Crystal record: Pd2Co3Pt2Ni (I-4m2)

Pd2Co3Pt2Ni was modelled from Fe2Co3Pt2Ni (I-4m2; itself made from CoFe by substitution) by replacing Fe by Pd.

PBEsol: plane-wave DFT, gave the structure
HSE06: hybrid DFT, at the PBEsol geometry
PET-OMat-S: machine-learned potential, relaxed for itself
r2SCAN: meta-GGA DFT, relaxed for itself

Computing times, on virtual CPUs of a shared AMD EPYC server
Method | k-points | One run
PBEsol | 10×10×10 | 3.3 min on 1 CPU
r2SCAN | 10×10×10 | 4.1 min on 1 CPU
HSE06 | 8×8×8 | 3.2 min on 16 CPUs
HSE12 | 8×8×8 | 2.2 min on 16 CPUs
PET-OMat-S | n/a | under 1 s on 1 CPU
PBEsol+DMFT (w2dynamics) | 10×10×10 | not given
One run is the wall time to compute the 8-atom cell from scratch, at fixed geometry with those k-points, plus any analysis of its bands, orbitals and charges, which differs between methods. DMFT's k-points and times are for primitive cells, which can have fewer atoms, and one run covers its bands and all the iterations of its loop.

HSE06 tends to make a metal's bands too wide and its moments too large, so a GGA is often nearer to measurement. The density of states is a broadened average over interpolated bands, and can be 20% or more from the value at the Fermi level itself. Bulk Pd2Co3Pt2Ni was computed with parallel spins. At its relaxed geometry under PBEsol, the lower of two antiparallel starts ends about 35 meV per magnetic atom higher, and no other order was tried.

The crystal is tetragonal (I-4m2). Its primitive cell in extended XYZ format, in Å:
8
Lattice="0 -3.7547 0 -3.7547 0 0 1.8773 -1.8773 -7.2581" pbc="T T T"
Pd 0 -3.755 -5.454
Pd -1.877 -1.877 -1.804
Co 0 -1.877 -3.629
Co -1.877 -3.755 -7.239
Co -1.877 -3.755 -0.019
Ni -1.877 -3.755 -3.629
Pt -1.877 -1.877 -5.437
Pt 0 -3.755 -1.821

At 0 K, PET-OMat-S finds no imaginary vibration in a supercell of 32 atoms.

Property | PBEsol | HSE06 | PET-OMat-S | r2SCAN
Formation energy (eV/atom) | −0.008 | n/a | −0.024 | −0.072
Spin moment per atom (μB) | 0.97 | 1.14 | n/a | 1.11
Volume per atom (Å³) | 12.79 | n/a | 13.31 | 13.26
Bulk modulus (GPa) | n/a | n/a | 162 | n/a
Density of states at E_F (states/eV per atom) | 1.17 | 0.37 | n/a | 0.76

It has no band gap in PBEsol. It has none in HSE06 or HSE12 either. The force field EAM disagrees on the bulk modulus, giving 217 GPa. Dynamical mean-field theory (PBEsol+DMFT in w2dynamics; U = 7.3 eV and J = 0.88 eV on Co d; U = 8.5 eV and J = 0.93 eV on Ni d; U = 5.1 eV and J = 0.7 eV on Pd d) describes the paramagnet at 600 K. Such results depend on U and J. The paramagnet is a metal whose quasiparticles are damped, so its mass enhancement is rough. It has a mass enhancement of 4.3 and unscreened d moments of up to 1.7 μB.